Relaxed structures: LaCu2Zn4

In LaCu2Zn4, one La atom in 4 was replaced by Ca or Y. All runs used one cell of 28 atoms, in which the atoms and the lattice relaxed.

LaCu2Zn4 (I4/mmm), relaxed in PBEsol:
{"group": "I4/mmm", "cell": {"a": 6.592, "c": 5.068}, "sites": [["Cu", "4d", 0, 0.5, 0.25], ["La", "2a", 0, 0, 0], ["Zn", "8h", 0.1917, 0.1917, 0.5]]}

LaCu2Zn4 (I4/mmm), relaxed in r2SCAN+SOC:
{"group": "I4/mmm", "cell": {"a": 6.644, "c": 5.116}, "sites": [["Cu", "4d", 0, 0.5, 0.25], ["La", "2a", 0, 0, 0], ["Zn", "8h", 0.1912, 0.1912, 0.5]]}

LaCu2Zn4 (I4/mmm), relaxed in HSE06:
{"group": "I4/mmm", "cell": {"a": 6.746, "c": 5.17}, "sites": [["Cu", "4d", 0, 0.5, 0.25], ["La", "2a", 0, 0, 0], ["Zn", "8h", 0.1915, 0.1915, 0.5]]}

LaCu2Zn4 (I4/mmm), relaxed in HSE12s:
{"group": "I4/mmm", "cell": {"a": 6.792, "c": 5.187}, "sites": [["Cu", "4d", 0, 0.5, 0.25], ["La", "2a", 0, 0, 0], ["Zn", "8h", 0.1916, 0.1916, 0.5]]}

Ca substituting for La in LaCu2Zn4 (I4/mmm), 1 in 4, relaxed in r2SCAN:
{"group": "I4/mmm", "cell": {"a": 9.35, "c": 10.19}, "sites": [["Ca", "2a", 0, 0, 0], ["Cu", "16m", 0.249, 0.249, 0.3753], ["La", "2b", 0, 0, 0.5], ["La", "4d", 0, 0.5, 0.25], ["Zn", "8i", 0, 0.3032, 0], ["Zn", "8j", 0, 0.3108, 0.5], ["Zn", "16n", 0, 0.1896, 0.2451]]}

Ca substituting for La in LaCu2Zn4 (I4/mmm), 1 in 4, relaxed in PBEsol:
{"group": "I4/mmm", "cell": {"a": 9.282, "c": 10.1}, "sites": [["Ca", "2a", 0, 0, 0], ["Cu", "16m", 0.2487, 0.2487, 0.3752], ["La", "2b", 0, 0, 0.5], ["La", "4d", 0, 0.5, 0.25], ["Zn", "8i", 0, 0.3029, 0], ["Zn", "8j", 0, 0.3103, 0.5], ["Zn", "16n", 0, 0.1901, 0.2455]]}

Ca substituting for La in LaCu2Zn4 (I4/mmm), 1 in 4, relaxed in r2SCAN+SOC:
{"group": "I4/mmm", "cell": {"a": 9.348, "c": 10.192}, "sites": [["Ca", "2a", 0, 0, 0], ["Cu", "16m", 0.249, 0.249, 0.3754], ["La", "2b", 0, 0, 0.5], ["La", "4d", 0, 0.5, 0.25], ["Zn", "8i", 0, 0.3032, 0], ["Zn", "8j", 0, 0.3108, 0.5], ["Zn", "16n", 0, 0.1895, 0.2451]]}

Ca substituting for La in LaCu2Zn4 (I4/mmm), 1 in 4, relaxed in HSE06:
{"group": "I4/mmm", "cell": {"a": 9.495, "c": 10.32}, "sites": [["Ca", "2a", 0, 0, 0], ["Cu", "16m", 0.2486, 0.2486, 0.3752], ["La", "2b", 0, 0, 0.5], ["La", "4d", 0, 0.5, 0.25], ["Zn", "8i", 0, 0.3035, 0], ["Zn", "8j", 0, 0.3105, 0.5], ["Zn", "16n", 0, 0.1899, 0.2457]]}

Y substituting for La in LaCu2Zn4 (I4/mmm), 1 in 4, relaxed in r2SCAN:
{"group": "I4/mmm", "cell": {"a": 9.35, "c": 10.172}, "sites": [["Cu", "16m", 0.2493, 0.2493, 0.3754], ["La", "2b", 0, 0, 0.5], ["La", "4d", 0, 0.5, 0.25], ["Y", "2a", 0, 0, 0], ["Zn", "8i", 0, 0.303, 0], ["Zn", "8j", 0, 0.3105, 0.5], ["Zn", "16n", 0, 0.1899, 0.2453]]}

Y substituting for La in LaCu2Zn4 (I4/mmm), 1 in 4, relaxed in PBEsol:
{"group": "I4/mmm", "cell": {"a": 9.281, "c": 10.081}, "sites": [["Cu", "16m", 0.2491, 0.2491, 0.3753], ["La", "2b", 0, 0, 0.5], ["La", "4d", 0, 0.5, 0.25], ["Y", "2a", 0, 0, 0], ["Zn", "8i", 0, 0.3029, 0], ["Zn", "8j", 0, 0.31, 0.5], ["Zn", "16n", 0, 0.1904, 0.2456]]}

Y substituting for La in LaCu2Zn4 (I4/mmm), 1 in 4, relaxed in r2SCAN+SOC:
{"group": "I4/mmm", "cell": {"a": 9.348, "c": 10.172}, "sites": [["Cu", "16m", 0.2494, 0.2494, 0.3754], ["La", "2b", 0, 0, 0.5], ["La", "4d", 0, 0.5, 0.25], ["Y", "2a", 0, 0, 0], ["Zn", "8i", 0, 0.3031, 0], ["Zn", "8j", 0, 0.3105, 0.5], ["Zn", "16n", 0, 0.1898, 0.2453]]}

Y substituting for La in LaCu2Zn4 (I4/mmm), 1 in 4, relaxed in HSE06:
{"group": "I4/mmm", "cell": {"a": 9.488, "c": 10.29}, "sites": [["Cu", "16m", 0.2492, 0.2492, 0.3753], ["La", "2b", 0, 0, 0.5], ["La", "4d", 0, 0.5, 0.25], ["Y", "2a", 0, 0, 0], ["Zn", "8i", 0, 0.3029, 0], ["Zn", "8j", 0, 0.3103, 0.5], ["Zn", "16n", 0, 0.1901, 0.2456]]}

Y substituting for La in LaCu2Zn4 (I4/mmm), 1 in 4, relaxed in HSE12s:
{"group": "I4/mmm", "cell": {"a": 9.552, "c": 10.332}, "sites": [["Cu", "16m", 0.2492, 0.2492, 0.3753], ["La", "2b", 0, 0, 0.5], ["La", "4d", 0, 0.5, 0.25], ["Y", "2a", 0, 0, 0], ["Zn", "8i", 0, 0.3026, 0], ["Zn", "8j", 0, 0.3102, 0.5], ["Zn", "16n", 0, 0.1902, 0.2455]]}
